Crystal record: Mg2LaPt2 (I4/mmm)

The starting structure is a calculated one from the Open Quantum Materials Database.

Structure relaxed by r2SCAN in our DFT code. Relaxed separately: PBEsol (our DFT code).

Computing times, on virtual CPUs of a shared Intel Xeon server
Method | k-points | One run
r2SCAN (our DFT code) | 10×10×10 | 91 s on 1 CPU
PBEsol (our DFT code) | 10×10×10 | 59 s on 1 CPU
SCAN+rVV10 (VASP) | 10×10×10 | not given
r2SCAN+SOC (our DFT code) | 10×10×10 | 3.3 min on 1 CPU
HSE06 (our DFT code) | 8×8×8 | 1.8 min on 6 CPUs
HSE03 (our DFT code) | 8×8×8 | 88 s on 6 CPUs
One run is the wall time to compute the 5-atom cell from scratch, at fixed geometry with those k-points, plus any analysis of its bands, orbitals and charges, which differs between methods.

The plasma energy is the unscreened one, from the bands' slopes on the Fermi surface, which was sampled on a fine grid of its own, and not on the k-mesh. It is not the plasmon's energy, which is shifted by transitions between bands. Among metals that have been measured, Drude fits to optical data mostly come within 10% of such values for simple and noble metals. They are up to about 40% lower for transition metals and their compounds, and lower still for strongly correlated ones. The mean over directions is a root mean square. Spin-orbit coupling can matter with Pt: in tests on metals with 5d elements, it lowered the plasma energy by 5% typically and 17% at most. The resistivity is only the part that phonons cause in a perfect, ordered crystal, by the Boltzmann equation with harmonic phonons and no thermal expansion. In tests, half of 74 compounds measured 1.1 to 2 times r2SCAN's value, or 1.2 to 2.1 times PBEsol's, in part from their defects. A quarter measured more, carbides often several times as much, and a few about a third less than was computed. Spin-orbit coupling is left out, and can matter with Pt: in tests with Ta, W, Re, Ir and Pt, leaving it out put the resistivity 4 to 36% low. The mean over directions is the inverse of the mean conductivity, and is near a polycrystal's value.

data_Mg2LaPt2
_symmetry_space_group_name_H-M 'I4/mmm'
_symmetry_Int_Tables_number 139
_cell_length_a 4.124
_cell_length_b 4.124
_cell_length_c 12.422
_cell_angle_alpha 90
_cell_angle_beta 90
_cell_angle_gamma 90
loop_
_atom_site_label
_atom_site_fract_x
_atom_site_fract_y
_atom_site_fract_z
Mg1 0 0.5 0.25
La1 0 0 0
Pt1 0 0 0.3898

Property | r2SCAN | PBEsol
Formation energy (eV/atom) | −0.973 | −0.843
Volume per atom (Å³) | 21.13 | 20.68
Resistivity from phonons at 300 K (mean over directions), in μΩ cm | 13.6 | 13.9
Drude plasma energy (mean over directions), in eV | 4.94 | 4.84

It has no band gap in r2SCAN. It has none in HSE06 or HSE03 either.

At 0 K, r2SCAN finds no imaginary vibration in a supercell of 135 atoms.